Relaxed structures: Ga2TeSe

Hydrostatic pressure was applied to Ga2TeSe. The atoms and the lattice relaxed at each pressure.

Ga2TeSe (P-6m2), relaxed in PBE+D3(BJ) (VASP):
{"group": "P-6m2", "cell": {"a": 3.939, "c": 16.193}, "sites": [["Ga", "2g", 0, 0, 0.4249], ["Ga", "2h", "1/3", "2/3", 0.0757], ["Se", "2i", "2/3", "1/3", 0.1437], ["Te", "2h", "1/3", "2/3", 0.3421]]}

Ga2TeSe (P-6m2), at 1 GPa, relaxed in PBE+D3(BJ) (VASP):
{"group": "P-6m2", "cell": {"a": 3.912, "c": 15.886}, "sites": [["Ga", "2g", 0, 0, 0.4239], ["Ga", "2h", "1/3", "2/3", 0.0768], ["Se", "2i", "2/3", "1/3", 0.1463], ["Te", "2h", "1/3", "2/3", 0.3393]]}

Ga2TeSe (P-6m2), at 2 GPa, relaxed in PBE+D3(BJ) (VASP):
{"group": "P-6m2", "cell": {"a": 3.889, "c": 15.67}, "sites": [["Ga", "2g", 0, 0, 0.4233], ["Ga", "2h", "1/3", "2/3", 0.0774], ["Se", "2i", "2/3", "1/3", 0.1482], ["Te", "2h", "1/3", "2/3", 0.3374]]}

Ga2TeSe (P-6m2), at 3 GPa, relaxed in PBE+D3(BJ) (VASP):
{"group": "P-6m2", "cell": {"a": 3.866, "c": 15.509}, "sites": [["Ga", "2g", 0, 0, 0.4228], ["Ga", "2h", "1/3", "2/3", 0.0779], ["Se", "2i", "2/3", "1/3", 0.1496], ["Te", "2h", "1/3", "2/3", 0.336]]}

Ga2TeSe (P-6m2), at 4 GPa, relaxed in PBE+D3(BJ) (VASP):
{"group": "P-6m2", "cell": {"a": 3.845, "c": 15.381}, "sites": [["Ga", "2g", 0, 0, 0.4225], ["Ga", "2h", "1/3", "2/3", 0.0782], ["Se", "2i", "2/3", "1/3", 0.1507], ["Te", "2h", "1/3", "2/3", 0.3348]]}
